Relaxed structures: MgHfRhGa

In MgHfRhGa, one Ga atom in 8 was replaced by Zn or In. All runs used one cell of 32 atoms, in which the atoms and the lattice relaxed.

MgHfRhGa (F-43m), relaxed in BEEF-vdW (VASP):
{"group": "F-43m", "cell": {"a": 6.505}, "sites": [["Ga", "4c", 0.25, 0.25, 0.25], ["Hf", "4b", 0, 0, 0.5], ["Mg", "4a", 0, 0, 0], ["Rh", "4d", 0.25, 0.25, 0.75]]}

MgHfRhGa (F-43m), relaxed in r2SCAN+SOC (our DFT code):
{"group": "F-43m", "cell": {"a": 6.439}, "sites": [["Ga", "4c", 0.25, 0.25, 0.25], ["Hf", "4b", 0, 0, 0.5], ["Mg", "4a", 0, 0, 0], ["Rh", "4d", 0.25, 0.25, 0.75]]}

MgHfRhGa (F-43m), relaxed in HSE06 (our DFT code):
{"group": "F-43m", "cell": {"a": 6.446}, "sites": [["Ga", "4c", 0.25, 0.25, 0.25], ["Hf", "4b", 0, 0, 0.5], ["Mg", "4a", 0, 0, 0], ["Rh", "4d", 0.25, 0.25, 0.75]]}

Zn substituting for Ga in MgHfRhGa (F-43m), 1 in 8, relaxed in r2SCAN (our DFT code):
{"group": "F-43m", "cell": {"a": 12.873}, "sites": [["Ga", "4b", 0, 0, 0.5], ["Ga", "24g", 0.0002, 0.25, 0.75], ["Hf", "16e", 0.1245, 0.1245, 0.8755], ["Hf", "16e", 0.1252, 0.1252, 0.3748], ["Mg", "16e", 0.1242, 0.1242, 0.1242], ["Mg", "16e", 0.125, 0.125, 0.625], ["Rh", "4c", 0.25, 0.25, 0.25], ["Rh", "4d", 0.25, 0.25, 0.75], ["Rh", "24f", 0, 0, 0.2498], ["Zn", "4a", 0, 0, 0]]}

Zn substituting for Ga in MgHfRhGa (F-43m), 1 in 8, relaxed in PBEsol (our DFT code):
{"group": "F-43m", "cell": {"a": 12.812}, "sites": [["Ga", "4b", 0, 0, 0.5], ["Ga", "24g", 0.0002, 0.25, 0.75], ["Hf", "16e", 0.1245, 0.1245, 0.8755], ["Hf", "16e", 0.1252, 0.1252, 0.3748], ["Mg", "16e", 0.1241, 0.1241, 0.1241], ["Mg", "16e", 0.125, 0.125, 0.625], ["Rh", "4c", 0.25, 0.25, 0.25], ["Rh", "4d", 0.25, 0.25, 0.75], ["Rh", "24f", 0, 0, 0.2498], ["Zn", "4a", 0, 0, 0]]}

Zn substituting for Ga in MgHfRhGa (F-43m), 1 in 8, relaxed in BEEF-vdW (VASP):
{"group": "F-43m", "cell": {"a": 13.003}, "sites": [["Ga", "4b", 0, 0, 0.5], ["Ga", "24g", 0.0001, 0.25, 0.75], ["Hf", "16e", 0.1247, 0.1247, 0.8753], ["Hf", "16e", 0.1252, 0.1252, 0.3748], ["Mg", "16e", 0.1241, 0.1241, 0.1241], ["Mg", "16e", 0.125, 0.125, 0.625], ["Rh", "4c", 0.25, 0.25, 0.25], ["Rh", "4d", 0.25, 0.25, 0.75], ["Rh", "24f", 0, 0, 0.2497], ["Zn", "4a", 0, 0, 0]]}

Zn substituting for Ga in MgHfRhGa (F-43m), 1 in 8, relaxed in r2SCAN+SOC (our DFT code):
{"group": "F-43m", "cell": {"a": 12.87}, "sites": [["Ga", "4b", 0, 0, 0.5], ["Ga", "24g", 0.0002, 0.25, 0.75], ["Hf", "16e", 0.1244, 0.1244, 0.8756], ["Hf", "16e", 0.1251, 0.1251, 0.3749], ["Mg", "16e", 0.1242, 0.1242, 0.1242], ["Mg", "16e", 0.125, 0.125, 0.625], ["Rh", "4c", 0.25, 0.25, 0.25], ["Rh", "4d", 0.25, 0.25, 0.75], ["Rh", "24f", 0, 0, 0.2497], ["Zn", "4a", 0, 0, 0]]}

Zn substituting for Ga in MgHfRhGa (F-43m), 1 in 8, relaxed in HSE06 (our DFT code):
{"group": "F-43m", "cell": {"a": 12.886}, "sites": [["Ga", "4b", 0, 0, 0.5], ["Ga", "24g", 0.0001, 0.25, 0.75], ["Hf", "16e", 0.1246, 0.1246, 0.8754], ["Hf", "16e", 0.1252, 0.1252, 0.3748], ["Mg", "16e", 0.1242, 0.1242, 0.1242], ["Mg", "16e", 0.125, 0.125, 0.625], ["Rh", "4c", 0.25, 0.25, 0.25], ["Rh", "4d", 0.25, 0.25, 0.75], ["Rh", "24f", 0, 0, 0.2498], ["Zn", "4a", 0, 0, 0]]}

In substituting for Ga in MgHfRhGa (F-43m), 1 in 8, relaxed in r2SCAN (our DFT code):
{"group": "F-43m", "cell": {"a": 12.934}, "sites": [["Ga", "4b", 0, 0, 0.5], ["Ga", "24g", 0.0016, 0.25, 0.25], ["Hf", "16e", 0.1244, 0.1244, 0.3756], ["Hf", "16e", 0.1283, 0.1283, 0.8717], ["In", "4a", 0, 0, 0], ["Mg", "16e", 0.1243, 0.1243, 0.6243], ["Mg", "16e", 0.1271, 0.1271, 0.1271], ["Rh", "4c", 0.25, 0.25, 0.25], ["Rh", "4d", 0.25, 0.25, 0.75], ["Rh", "24f", 0, 0, 0.2487]]}

In substituting for Ga in MgHfRhGa (F-43m), 1 in 8, relaxed in PBEsol (our DFT code):
{"group": "F-43m", "cell": {"a": 12.872}, "sites": [["Ga", "4b", 0, 0, 0.5], ["Ga", "24g", 0.0015, 0.25, 0.25], ["Hf", "16e", 0.1244, 0.1244, 0.3756], ["Hf", "16e", 0.1282, 0.1282, 0.8718], ["In", "4a", 0, 0, 0], ["Mg", "16e", 0.1244, 0.1244, 0.6244], ["Mg", "16e", 0.1271, 0.1271, 0.1271], ["Rh", "4c", 0.25, 0.25, 0.25], ["Rh", "4d", 0.25, 0.25, 0.75], ["Rh", "24f", 0, 0, 0.2487]]}

In substituting for Ga in MgHfRhGa (F-43m), 1 in 8, relaxed in BEEF-vdW (VASP):
{"group": "F-43m", "cell": {"a": 13.064}, "sites": [["Ga", "4b", 0, 0, 0.5], ["Ga", "24g", 0.0016, 0.25, 0.25], ["Hf", "16e", 0.1244, 0.1244, 0.3756], ["Hf", "16e", 0.1285, 0.1285, 0.8715], ["In", "4a", 0, 0, 0], ["Mg", "16e", 0.1243, 0.1243, 0.6243], ["Mg", "16e", 0.1272, 0.1272, 0.1272], ["Rh", "4c", 0.25, 0.25, 0.25], ["Rh", "4d", 0.25, 0.25, 0.75], ["Rh", "24f", 0, 0, 0.2486]]}

In substituting for Ga in MgHfRhGa (F-43m), 1 in 8, relaxed in r2SCAN+SOC (our DFT code):
{"group": "F-43m", "cell": {"a": 12.93}, "sites": [["Ga", "4b", 0, 0, 0.5], ["Ga", "24g", 0.0016, 0.25, 0.25], ["Hf", "16e", 0.1244, 0.1244, 0.3756], ["Hf", "16e", 0.1283, 0.1283, 0.8717], ["In", "4a", 0, 0, 0], ["Mg", "16e", 0.1244, 0.1244, 0.6244], ["Mg", "16e", 0.1271, 0.1271, 0.1271], ["Rh", "4c", 0.25, 0.25, 0.25], ["Rh", "4d", 0.25, 0.25, 0.75], ["Rh", "24f", 0, 0, 0.2487]]}

In substituting for Ga in MgHfRhGa (F-43m), 1 in 8, relaxed in HSE06 (our DFT code):
{"group": "F-43m", "cell": {"a": 12.944}, "sites": [["Ga", "4b", 0, 0, 0.5], ["Ga", "24g", 0.0016, 0.25, 0.25], ["Hf", "16e", 0.1243, 0.1243, 0.3757], ["Hf", "16e", 0.1282, 0.1282, 0.8718], ["In", "4a", 0, 0, 0], ["Mg", "16e", 0.1244, 0.1244, 0.6244], ["Mg", "16e", 0.127, 0.127, 0.127], ["Rh", "4c", 0.25, 0.25, 0.25], ["Rh", "4d", 0.25, 0.25, 0.75], ["Rh", "24f", 0, 0, 0.2488]]}
